Relaxed structures: WTi3C4

In WTi3C4, one Ti atom in 12 (site 2 of 2) was replaced by Mg, Mo or Hf. All runs used one cell of 32 atoms, in which the atoms and the lattice relaxed.

Mg substituting for Ti (site 2 of 2) in WTi3C4 (R-3m), 1 in 12, relaxed in PBE (VASP):
{"group": "R-3m", "cell": {"a": 6.147, "c": 30.25}, "sites": [["C", "6c", 0, 0, 0.1249], ["C", "6c", 0, 0, 0.3748], ["C", "18h", 0.0013, 0.5006, 0.1252], ["C", "18h", 0.0087, 0.5043, 0.3765], ["Mg", "3a", 0, 0, 0], ["Ti", "6c", 0, 0, 0.2504], ["Ti", "9e", 0, 0.5, 0], ["Ti", "18h", 0.0016, 0.5008, 0.7489], ["W", "3b", 0, 0, 0.5], ["W", "9d", 0, 0.5, 0.5]]}

Mo substituting for Ti (site 2 of 2) in WTi3C4 (R-3m), 1 in 12, relaxed in PBE (VASP):
{"group": "R-3m", "cell": {"a": 6.129, "c": 30.195}, "sites": [["C", "6c", 0, 0, 0.1251], ["C", "6c", 0, 0, 0.3753], ["C", "18h", 0.0001, 0.5, 0.875], ["C", "18h", 0.0001, 0.5, 0.3751], ["Mo", "3b", 0, 0, 0.5], ["Ti", "6c", 0, 0, 0.2485], ["Ti", "9d", 0, 0.5, 0.5], ["Ti", "18h", 0.0002, 0.5001, 0.7504], ["W", "3a", 0, 0, 0], ["W", "9e", 0, 0.5, 0]]}

Hf substituting for Ti (site 2 of 2) in WTi3C4 (R-3m), 1 in 12, relaxed in PBE (VASP):
{"group": "R-3m", "cell": {"a": 6.163, "c": 30.33}, "sites": [["C", "6c", 0, 0, 0.1252], ["C", "6c", 0, 0, 0.3753], ["C", "18h", 0.0005, 0.5003, 0.1253], ["C", "18h", 0.0071, 0.5035, 0.3762], ["Hf", "3a", 0, 0, 0], ["Ti", "6c", 0, 0, 0.2499], ["Ti", "9e", 0, 0.5, 0], ["Ti", "18h", 0.0019, 0.5009, 0.25], ["W", "3b", 0, 0, 0.5], ["W", "9d", 0, 0.5, 0.5]]}
